Relaxed structures: AuAg8In3

One point defect at a time was put into AuAg8In3: In-on-Ag antisite (site 3 of 8); Au-on-Ag antisite (site 7 of 8); In-on-Au antisite. The perfect cell has 48 atoms. Its lattice was held, and the atoms relaxed.

AuAg8In3 (P3m1), relaxed in r2SCAN:
{"group": "P3m1", "cell": {"a": 3.049, "c": 28.101}, "sites": [["Ag", "1a", 0, 0, 0.1646], ["Ag", "1a", 0, 0, 0.3364], ["Ag", "1a", 0, 0, 0.6705], ["Ag", "1a", 0, 0, 0.9932], ["Ag", "1b", "1/3", "2/3", 0.4173], ["Ag", "1b", "1/3", "2/3", 0.751], ["Ag", "1c", "2/3", "1/3", 0.5899], ["Ag", "1c", "2/3", "1/3", 0.9125], ["Au", "1a", 0, 0, 0.8317], ["In", "1a", 0, 0, 0.5036], ["In", "1b", "1/3", "2/3", 0.0785], ["In", "1c", "2/3", "1/3", 0.2509]]}

AuAg8In3 (P3m1), relaxed in PBEsol:
{"group": "P3m1", "cell": {"a": 3.008, "c": 27.826}, "sites": [["Ag", "1a", 0, 0, 0.0066], ["Ag", "1a", 0, 0, 0.3297], ["Ag", "1a", 0, 0, 0.6637], ["Ag", "1a", 0, 0, 0.8353], ["Ag", "1b", "1/3", "2/3", 0.2491], ["Ag", "1b", "1/3", "2/3", 0.5825], ["Ag", "1c", "2/3", "1/3", 0.0875], ["Ag", "1c", "2/3", "1/3", 0.4105], ["Au", "1a", 0, 0, 0.1683], ["In", "1a", 0, 0, 0.4965], ["In", "1b", "1/3", "2/3", 0.9215], ["In", "1c", "2/3", "1/3", 0.7489]]}

AuAg8In3 (P3m1), relaxed in r2SCAN+D3(BJ):
{"group": "P3m1", "cell": {"a": 3.019, "c": 27.954}, "sites": [["Ag", "1a", 0, 0, 0.1647], ["Ag", "1a", 0, 0, 0.3363], ["Ag", "1a", 0, 0, 0.6703], ["Ag", "1a", 0, 0, 0.9934], ["Ag", "1b", "1/3", "2/3", 0.5896], ["Ag", "1b", "1/3", "2/3", 0.9127], ["Ag", "1c", "2/3", "1/3", 0.4174], ["Ag", "1c", "2/3", "1/3", 0.7508], ["Au", "1a", 0, 0, 0.8317], ["In", "1a", 0, 0, 0.5035], ["In", "1b", "1/3", "2/3", 0.2509], ["In", "1c", "2/3", "1/3", 0.0786]]}

A neutral In-on-Ag antisite (site 3 of 8) in AuAg8In3 (P3m1), 48-atom cell, relaxed in r2SCAN:
{"group": "P3m1", "cell": {"a": 6.098, "c": 28.101}, "sites": [["Ag", "1a", 0, 0, 0.5829], ["Ag", "1b", "1/3", "2/3", 0.0861], ["Ag", "1b", "1/3", "2/3", 0.4116], ["Ag", "1c", "2/3", "1/3", 0.0064], ["Ag", "1c", "2/3", "1/3", 0.3311], ["Ag", "1c", "2/3", "1/3", 0.6635], ["Ag", "1c", "2/3", "1/3", 0.835], ["Ag", "3d", 0.0005, 0.5002, 0.2496], ["Ag", "3d", 0.1661, 0.3322, 0.0061], ["Ag", "3d", 0.1667, 0.3333, 0.6634], ["Ag", "3d", 0.1668, 0.3335, 0.8349], ["Ag", "3d", 0.1679, 0.3357, 0.331], ["Ag", "3d", 0.3322, 0.1661, 0.0868], ["Ag", "3d", 0.3322, 0.1661, 0.4114], ["Ag", "3d", 0.5001, 0.0001, 0.5828], ["Au", "1c", "2/3", "1/3", 0.1675], ["Au", "3d", 0.169, 0.338, 0.1675], ["In", "1a", 0, 0, 0.248], ["In", "1a", 0, 0, 0.9206], ["In", "1b", "1/3", "2/3", 0.7487], ["In", "1c", "2/3", "1/3", 0.4969], ["In", "3d", 0.1666, 0.3332, 0.4972], ["In", "3d", 0.3332, 0.1666, 0.7487], ["In", "3d", 0.5, 0, 0.9211]]}

A neutral In-on-Ag antisite (site 3 of 8) in AuAg8In3 (P3m1), 48-atom cell, relaxed in PBEsol:
{"group": "P3m1", "cell": {"a": 6.016, "c": 27.826}, "sites": [["Ag", "1a", 0, 0, 0.5829], ["Ag", "1b", "1/3", "2/3", 0.0859], ["Ag", "1b", "1/3", "2/3", 0.4121], ["Ag", "1c", "2/3", "1/3", 0.0059], ["Ag", "1c", "2/3", "1/3", 0.3311], ["Ag", "1c", "2/3", "1/3", 0.6637], ["Ag", "1c", "2/3", "1/3", 0.8348], ["Ag", "3d", 0.0005, 0.5003, 0.2496], ["Ag", "3d", 0.1662, 0.3324, 0.0057], ["Ag", "3d", 0.1667, 0.3334, 0.8348], ["Ag", "3d", 0.1668, 0.3336, 0.6637], ["Ag", "3d", 0.168, 0.336, 0.3312], ["Ag", "3d", 0.3326, 0.1663, 0.4117], ["Ag", "3d", 0.3328, 0.1664, 0.0865], ["Ag", "3d", 0.5001, 0.0002, 0.5828], ["Au", "1c", "2/3", "1/3", 0.1676], ["Au", "3d", 0.1685, 0.3369, 0.1673], ["In", "1a", 0, 0, 0.2487], ["In", "1a", 0, 0, 0.9206], ["In", "1b", "1/3", "2/3", 0.7487], ["In", "1c", "2/3", "1/3", 0.497], ["In", "3d", 0.1665, 0.3331, 0.4974], ["In", "3d", 0.3332, 0.1666, 0.7487], ["In", "3d", 0.5, 0, 0.9209]]}

A neutral In-on-Ag antisite (site 3 of 8) in AuAg8In3 (P3m1), 48-atom cell, relaxed in r2SCAN+D3(BJ):
{"group": "P3m1", "cell": {"a": 6.039, "c": 27.954}, "sites": [["Ag", "1a", 0, 0, 0.5829], ["Ag", "1b", "1/3", "2/3", 0.0859], ["Ag", "1b", "1/3", "2/3", 0.4118], ["Ag", "1c", "2/3", "1/3", 0.006], ["Ag", "1c", "2/3", "1/3", 0.3312], ["Ag", "1c", "2/3", "1/3", 0.6637], ["Ag", "1c", "2/3", "1/3", 0.8349], ["Ag", "3d", 0.0005, 0.5003, 0.2497], ["Ag", "3d", 0.1663, 0.3326, 0.0057], ["Ag", "3d", 0.1667, 0.3333, 0.6637], ["Ag", "3d", 0.1667, 0.3335, 0.8348], ["Ag", "3d", 0.1677, 0.3354, 0.3312], ["Ag", "3d", 0.3325, 0.1662, 0.4116], ["Ag", "3d", 0.3325, 0.1663, 0.0864], ["Ag", "3d", 0.5, 0.0001, 0.5829], ["Au", "1c", "2/3", "1/3", 0.1675], ["Au", "3d", 0.1685, 0.337, 0.1674], ["In", "1a", 0, 0, 0.2484], ["In", "1a", 0, 0, 0.9206], ["In", "1b", "1/3", "2/3", 0.7487], ["In", "1c", "2/3", "1/3", 0.4971], ["In", "3d", 0, 0.5, 0.9209], ["In", "3d", 0.1666, 0.3332, 0.4974], ["In", "3d", 0.3332, 0.1666, 0.7488]]}

A neutral Au-on-Ag antisite (site 7 of 8) in AuAg8In3 (P3m1), 48-atom cell, relaxed in r2SCAN:
{"group": "P3m1", "cell": {"a": 6.098, "c": 28.101}, "sites": [["Ag", "1a", 0, 0, 0.0069], ["Ag", "1a", 0, 0, 0.3295], ["Ag", "1a", 0, 0, 0.8348], ["Ag", "1b", "1/3", "2/3", 0.249], ["Ag", "1b", "1/3", "2/3", 0.5822], ["Ag", "1c", "2/3", "1/3", 0.0875], ["Ag", "1c", "2/3", "1/3", 0.4103], ["Ag", "3d", 0.0001, 0.5, 0.0068], ["Ag", "3d", 0.0001, 0.5001, 0.8354], ["Ag", "3d", 0.1666, 0.3332, 0.0875], ["Ag", "3d", 0.1667, 0.3334, 0.4102], ["Ag", "3d", 0.3316, 0.1658, 0.5829], ["Ag", "3d", 0.3332, 0.1666, 0.249], ["Ag", "3d", 0.5, 0.0001, 0.3296], ["Ag", "3d", 0.5002, 0.0003, 0.6633], ["Au", "1a", 0, 0, 0.1683], ["Au", "1a", 0, 0, 0.6649], ["Au", "3d", 0, 0.5, 0.1684], ["In", "1a", 0, 0, 0.4964], ["In", "1b", "1/3", "2/3", 0.9214], ["In", "1c", "2/3", "1/3", 0.7495], ["In", "3d", 0.167, 0.3339, 0.7487], ["In", "3d", 0.3332, 0.1666, 0.9215], ["In", "3d", 0.5002, 0.0004, 0.4965]]}

A neutral Au-on-Ag antisite (site 7 of 8) in AuAg8In3 (P3m1), 48-atom cell, relaxed in PBEsol:
{"group": "P3m1", "cell": {"a": 6.016, "c": 27.826}, "sites": [["Ag", "1a", 0, 0, 0.0066], ["Ag", "1a", 0, 0, 0.3297], ["Ag", "1a", 0, 0, 0.8349], ["Ag", "1b", "1/3", "2/3", 0.2491], ["Ag", "1b", "1/3", "2/3", 0.582], ["Ag", "1c", "2/3", "1/3", 0.0875], ["Ag", "1c", "2/3", "1/3", 0.4106], ["Ag", "3d", 0.0001, 0.5, 0.0066], ["Ag", "3d", 0.1666, 0.3332, 0.0875], ["Ag", "3d", 0.1667, 0.3334, 0.4105], ["Ag", "3d", 0.3322, 0.1661, 0.5825], ["Ag", "3d", 0.3333, 0.1666, 0.2491], ["Ag", "3d", 0.5, 0.0001, 0.8353], ["Ag", "3d", 0.5001, 0.0001, 0.3297], ["Ag", "3d", 0.5001, 0.0001, 0.6635], ["Au", "1a", 0, 0, 0.1684], ["Au", "1a", 0, 0, 0.6646], ["Au", "3d", 0, 0.5, 0.1684], ["In", "1a", 0, 0, 0.4964], ["In", "1b", "1/3", "2/3", 0.9215], ["In", "1c", "2/3", "1/3", 0.7491], ["In", "3d", 0.167, 0.334, 0.7487], ["In", "3d", 0.3332, 0.1666, 0.9215], ["In", "3d", 0.5002, 0.0003, 0.4965]]}

A neutral Au-on-Ag antisite (site 7 of 8) in AuAg8In3 (P3m1), 48-atom cell, relaxed in r2SCAN+D3(BJ):
{"group": "P3m1", "cell": {"a": 6.039, "c": 27.954}, "sites": [["Ag", "1a", 0, 0, 0.0066], ["Ag", "1a", 0, 0, 0.3297], ["Ag", "1a", 0, 0, 0.8348], ["Ag", "1b", "1/3", "2/3", 0.2492], ["Ag", "1b", "1/3", "2/3", 0.5821], ["Ag", "1c", "2/3", "1/3", 0.0873], ["Ag", "1c", "2/3", "1/3", 0.4106], ["Ag", "3d", 0, 0.5, 0.8353], ["Ag", "3d", 0.0001, 0.5, 0.0065], ["Ag", "3d", 0.1666, 0.3332, 0.0873], ["Ag", "3d", 0.1667, 0.3334, 0.4105], ["Ag", "3d", 0.332, 0.166, 0.5827], ["Ag", "3d", 0.3332, 0.1666, 0.2492], ["Ag", "3d", 0.5001, 0.0001, 0.3298], ["Ag", "3d", 0.5001, 0.0002, 0.6634], ["Au", "1a", 0, 0, 0.1683], ["Au", "1a", 0, 0, 0.6648], ["Au", "3d", 0, 0.5, 0.1683], ["In", "1a", 0, 0, 0.4965], ["In", "1b", "1/3", "2/3", 0.9213], ["In", "1c", "2/3", "1/3", 0.7493], ["In", "3d", 0.167, 0.334, 0.7487], ["In", "3d", 0.3332, 0.1666, 0.9214], ["In", "3d", 0.5002, 0.0003, 0.4966]]}

A neutral In-on-Au antisite in AuAg8In3 (P3m1), 48-atom cell, relaxed in r2SCAN:
{"group": "P3m1", "cell": {"a": 6.098, "c": 28.101}, "sites": [["Ag", "1a", 0, 0, 0.0866], ["Ag", "1a", 0, 0, 0.4111], ["Ag", "1b", "1/3", "2/3", 0.006], ["Ag", "1b", "1/3", "2/3", 0.3308], ["Ag", "1b", "1/3", "2/3", 0.6633], ["Ag", "1b", "1/3", "2/3", 0.8347], ["Ag", "1c", "2/3", "1/3", 0.25], ["Ag", "1c", "2/3", "1/3", 0.5828], ["Ag", "3d", 0.0005, 0.5002, 0.4112], ["Ag", "3d", 0.1651, 0.3302, 0.2507], ["Ag", "3d", 0.1667, 0.3335, 0.5827], ["Ag", "3d", 0.3325, 0.1662, 0.0056], ["Ag", "3d", 0.3331, 0.1665, 0.6633], ["Ag", "3d", 0.3334, 0.1667, 0.8348], ["Ag", "3d", 0.3344, 0.1672, 0.331], ["Ag", "3d", 0.5017, 0.0034, 0.0861], ["Au", "3d", 0.3331, 0.1666, 0.1684], ["In", "1a", 0, 0, 0.7487], ["In", "1b", "1/3", "2/3", 0.1684], ["In", "1b", "1/3", "2/3", 0.497], ["In", "1c", "2/3", "1/3", 0.9206], ["In", "3d", 0.0001, 0.5001, 0.7486], ["In", "3d", 0.1668, 0.3336, 0.9207], ["In", "3d", 0.3334, 0.1667, 0.4969]]}

A neutral In-on-Au antisite in AuAg8In3 (P3m1), 48-atom cell, relaxed in PBEsol:
{"group": "P3m1", "cell": {"a": 6.016, "c": 27.826}, "sites": [["Ag", "1a", 0, 0, 0.0057], ["Ag", "1a", 0, 0, 0.3309], ["Ag", "1a", 0, 0, 0.6635], ["Ag", "1a", 0, 0, 0.8346], ["Ag", "1b", "1/3", "2/3", 0.2501], ["Ag", "1b", "1/3", "2/3", 0.5827], ["Ag", "1c", "2/3", "1/3", 0.0865], ["Ag", "1c", "2/3", "1/3", 0.4114], ["Ag", "3d", 0.0011, 0.5005, 0.3311], ["Ag", "3d", 0.1664, 0.3328, 0.4116], ["Ag", "3d", 0.1684, 0.3367, 0.086], ["Ag", "3d", 0.3334, 0.1667, 0.5826], ["Ag", "3d", 0.3364, 0.1682, 0.2508], ["Ag", "3d", 0.5, 0.0001, 0.6636], ["Ag", "3d", 0.5001, 0.0002, 0.8346], ["Ag", "3d", 0.5004, 0.0008, 0.0052], ["Au", "3d", 0.5001, 0.0002, 0.1683], ["In", "1a", 0, 0, 0.1684], ["In", "1a", 0, 0, 0.4972], ["In", "1b", "1/3", "2/3", 0.9205], ["In", "1c", "2/3", "1/3", 0.7485], ["In", "3d", 0.1666, 0.3332, 0.7485], ["In", "3d", 0.3331, 0.1665, 0.9206], ["In", "3d", 0.5, 0, 0.4971]]}

A neutral In-on-Au antisite in AuAg8In3 (P3m1), 48-atom cell, relaxed in r2SCAN+D3(BJ):
{"group": "P3m1", "cell": {"a": 6.039, "c": 27.954}, "sites": [["Ag", "1a", 0, 0, 0.0056], ["Ag", "1a", 0, 0, 0.331], ["Ag", "1a", 0, 0, 0.6635], ["Ag", "1a", 0, 0, 0.8346], ["Ag", "1b", "1/3", "2/3", 0.2502], ["Ag", "1b", "1/3", "2/3", 0.5828], ["Ag", "1c", "2/3", "1/3", 0.0863], ["Ag", "1c", "2/3", "1/3", 0.4114], ["Ag", "3d", 0, 0.5, 0.8347], ["Ag", "3d", 0.0008, 0.5004, 0.3311], ["Ag", "3d", 0.1665, 0.333, 0.4115], ["Ag", "3d", 0.168, 0.336, 0.0859], ["Ag", "3d", 0.3333, 0.1666, 0.5827], ["Ag", "3d", 0.3358, 0.1679, 0.2508], ["Ag", "3d", 0.5001, 0.0002, 0.6636], ["Ag", "3d", 0.5003, 0.0006, 0.0053], ["Au", "3d", 0.5001, 0.0002, 0.1683], ["In", "1a", 0, 0, 0.1684], ["In", "1a", 0, 0, 0.4971], ["In", "1b", "1/3", "2/3", 0.9204], ["In", "1c", "2/3", "1/3", 0.7487], ["In", "3d", 0, 0.5, 0.4971], ["In", "3d", 0.1666, 0.3332, 0.7486], ["In", "3d", 0.3331, 0.1666, 0.9205]]}
